Relaxed structures: Ta5Co

In Ta5Co, every Co atom was replaced by Cu or Pt. Each began in the structure of Ta5Co, and the atoms and the lattice relaxed within its symmetry.

Ta5Co (Cmmm), spin-polarized, relaxed in PBEsol:
{"group": "Cmmm", "cell": {"a": 4.484, "b": 9.811, "c": 4.473}, "sites": [["Co", "2c", 0, 0.5, 0.5], ["Ta", "2a", 0, 0, 0], ["Ta", "4i", 0, 0.3384, 0], ["Ta", "4j", 0, 0.1602, 0.5]]}

Ta5Co (Cmmm), spin-polarized, relaxed in r2SCAN+rVV10:
{"group": "Cmmm", "cell": {"a": 4.497, "b": 9.93, "c": 4.482}, "sites": [["Co", "2c", 0, 0.5, 0.5], ["Ta", "2a", 0, 0, 0], ["Ta", "4i", 0, 0.339, 0], ["Ta", "4j", 0, 0.1588, 0.5]]}

Ta5Co (Cmmm), spin-polarized, relaxed in HSE06:
{"group": "Cmmm", "cell": {"a": 4.52, "b": 10.041, "c": 4.505}, "sites": [["Co", "2c", 0, 0.5, 0.5], ["Ta", "2a", 0, 0, 0], ["Ta", "4i", 0, 0.3389, 0], ["Ta", "4j", 0, 0.1578, 0.5]]}

Ta5Co (Cmmm), spin-polarized, relaxed in HSEsol:
{"group": "Cmmm", "cell": {"a": 4.482, "b": 9.95, "c": 4.471}, "sites": [["Co", "2c", 0, 0.5, 0.5], ["Ta", "2a", 0, 0, 0], ["Ta", "4i", 0, 0.3392, 0], ["Ta", "4j", 0, 0.1578, 0.5]]}

Ta5Cu (Cmmm), relaxed in PBEsol:
{"group": "Cmmm", "cell": {"a": 4.476, "b": 10.049, "c": 4.475}, "sites": [["Cu", "2c", 0, 0.5, 0.5], ["Ta", "2a", 0, 0, 0], ["Ta", "4i", 0, 0.3362, 0], ["Ta", "4j", 0, 0.1609, 0.5]]}

Ta5Cu (Cmmm), relaxed in HSE06:
{"group": "Cmmm", "cell": {"a": 4.478, "b": 10.294, "c": 4.476}, "sites": [["Cu", "2c", 0, 0.5, 0.5], ["Ta", "2a", 0, 0, 0], ["Ta", "4i", 0, 0.3365, 0], ["Ta", "4j", 0, 0.1595, 0.5]]}

Ta5Pt (Cmmm), relaxed in r2SCAN:
{"group": "Cmmm", "cell": {"a": 4.583, "b": 9.96, "c": 4.577}, "sites": [["Pt", "2c", 0, 0.5, 0.5], ["Ta", "2a", 0, 0, 0], ["Ta", "4i", 0, 0.3326, 0], ["Ta", "4j", 0, 0.1646, 0.5]]}

Ta5Pt (Cmmm), relaxed in PBEsol:
{"group": "Cmmm", "cell": {"a": 4.562, "b": 9.872, "c": 4.556}, "sites": [["Pt", "2c", 0, 0.5, 0.5], ["Ta", "2a", 0, 0, 0], ["Ta", "4i", 0, 0.3327, 0], ["Ta", "4j", 0, 0.165, 0.5]]}

Ta5Pt (Cmmm), relaxed in r2SCAN+rVV10:
{"group": "Cmmm", "cell": {"a": 4.569, "b": 9.923, "c": 4.565}, "sites": [["Pt", "2c", 0, 0.5, 0.5], ["Ta", "2a", 0, 0, 0], ["Ta", "4i", 0, 0.3327, 0], ["Ta", "4j", 0, 0.1647, 0.5]]}

Ta5Pt (Cmmm), relaxed in HSE06:
{"group": "Cmmm", "cell": {"a": 4.569, "b": 9.988, "c": 4.575}, "sites": [["Pt", "2c", 0, 0.5, 0.5], ["Ta", "2a", 0, 0, 0], ["Ta", "4i", 0, 0.3329, 0], ["Ta", "4j", 0, 0.1645, 0.5]]}

Ta5Pt (Cmmm), relaxed in HSEsol:
{"group": "Cmmm", "cell": {"a": 4.541, "b": 9.897, "c": 4.548}, "sites": [["Pt", "2c", 0, 0.5, 0.5], ["Ta", "2a", 0, 0, 0], ["Ta", "4i", 0, 0.3332, 0], ["Ta", "4j", 0, 0.1646, 0.5]]}
